Relaxed structures: BaMg6Ag2

One point defect at a time was put into BaMg6Ag2: Ag vacancy; Mg-on-Ag antisite. The perfect cell has 36 atoms. Its lattice was held, and the atoms relaxed.

BaMg6Ag2 (P4/mmm), relaxed in r2SCAN:
{"group": "P4/mmm", "cell": {"a": 4.656, "c": 10.326}, "sites": [["Ag", "2h", 0.5, 0.5, 0.1402], ["Ba", "1a", 0, 0, 0], ["Mg", "1b", 0, 0, 0.5], ["Mg", "1d", 0.5, 0.5, 0.5], ["Mg", "4i", 0, 0.5, 0.2965]]}

BaMg6Ag2 (P4/mmm), relaxed in PBEsol:
{"group": "P4/mmm", "cell": {"a": 4.591, "c": 10.392}, "sites": [["Ag", "2h", 0.5, 0.5, 0.1356], ["Ba", "1a", 0, 0, 0], ["Mg", "1b", 0, 0, 0.5], ["Mg", "1d", 0.5, 0.5, 0.5], ["Mg", "4i", 0, 0.5, 0.2909]]}

A neutral Ag vacancy in BaMg6Ag2 (P4/mmm), 36-atom cell, relaxed in r2SCAN:
{"group": "I4mm", "cell": {"a": 9.311, "c": 20.653}, "sites": [["Ag", "2a", 0, 0, 0.1686], ["Ag", "2a", 0, 0, 0.6797], ["Ag", "2a", 0, 0, 0.8191], ["Ag", "4b", 0, 0.5, 0.1825], ["Ag", "4b", 0, 0.5, 0.3217], ["Ba", "8c", 0.2481, 0.2481, 0.2498], ["Mg", "2a", 0, 0, 0.0008], ["Mg", "2a", 0, 0, 0.5021], ["Mg", "4b", 0, 0.5, 0.4992], ["Mg", "8c", 0.2493, 0.2493, 0.5001], ["Mg", "8d", 0, 0.2481, 0.3996], ["Mg", "8d", 0, 0.2498, 0.8975], ["Mg", "8d", 0, 0.2506, 0.6028], ["Mg", "8d", 0, 0.2552, 0.1009]]}

A neutral Ag vacancy in BaMg6Ag2 (P4/mmm), 36-atom cell, relaxed in PBEsol:
{"group": "I4mm", "cell": {"a": 9.181, "c": 20.784}, "sites": [["Ag", "2a", 0, 0, 0.1754], ["Ag", "2a", 0, 0, 0.6816], ["Ag", "2a", 0, 0, 0.817], ["Ag", "4b", 0, 0.5, 0.184], ["Ag", "4b", 0, 0.5, 0.3195], ["Ba", "8c", 0.2486, 0.2486, 0.2499], ["Mg", "2a", 0, 0, 0.0004], ["Mg", "2a", 0, 0, 0.5015], ["Mg", "4b", 0, 0.5, 0.4992], ["Mg", "8c", 0.2493, 0.2493, 0.4998], ["Mg", "8d", 0, 0.2472, 0.3962], ["Mg", "8d", 0, 0.2499, 0.8949], ["Mg", "8d", 0, 0.2503, 0.6052], ["Mg", "8d", 0, 0.2533, 0.1038]]}

A neutral Mg-on-Ag antisite in BaMg6Ag2 (P4/mmm), 36-atom cell, relaxed in r2SCAN:
{"group": "I4mm", "cell": {"a": 9.311, "c": 20.653}, "sites": [["Ag", "2a", 0, 0, 0.177], ["Ag", "2a", 0, 0, 0.6781], ["Ag", "2a", 0, 0, 0.8211], ["Ag", "4b", 0, 0.5, 0.1795], ["Ag", "4b", 0, 0.5, 0.3191], ["Ba", "8c", 0.2427, 0.2427, 0.7492], ["Mg", "2a", 0, 0, 0.0023], ["Mg", "2a", 0, 0, 0.3114], ["Mg", "2a", 0, 0, 0.4979], ["Mg", "4b", 0, 0.5, 0.0018], ["Mg", "8c", 0.2489, 0.2489, 0.0006], ["Mg", "8d", 0, 0.2495, 0.6005], ["Mg", "8d", 0, 0.2496, 0.8995], ["Mg", "8d", 0, 0.2504, 0.1029], ["Mg", "8d", 0, 0.2566, 0.4001]]}

A neutral Mg-on-Ag antisite in BaMg6Ag2 (P4/mmm), 36-atom cell, relaxed in PBEsol:
{"group": "I4mm", "cell": {"a": 9.181, "c": 20.784}, "sites": [["Ag", "2a", 0, 0, 0.1775], ["Ag", "2a", 0, 0, 0.6802], ["Ag", "2a", 0, 0, 0.8185], ["Ag", "4b", 0, 0.5, 0.1823], ["Ag", "4b", 0, 0.5, 0.3176], ["Ba", "8c", 0.2424, 0.2424, 0.7492], ["Mg", "2a", 0, 0, 0.0028], ["Mg", "2a", 0, 0, 0.3082], ["Mg", "2a", 0, 0, 0.4984], ["Mg", "4b", 0, 0.5, 0.0013], ["Mg", "8c", 0.249, 0.249, 0.0006], ["Mg", "8d", 0, 0.2493, 0.8968], ["Mg", "8d", 0, 0.2501, 0.6033], ["Mg", "8d", 0, 0.2518, 0.1054], ["Mg", "8d", 0, 0.2559, 0.3976]]}
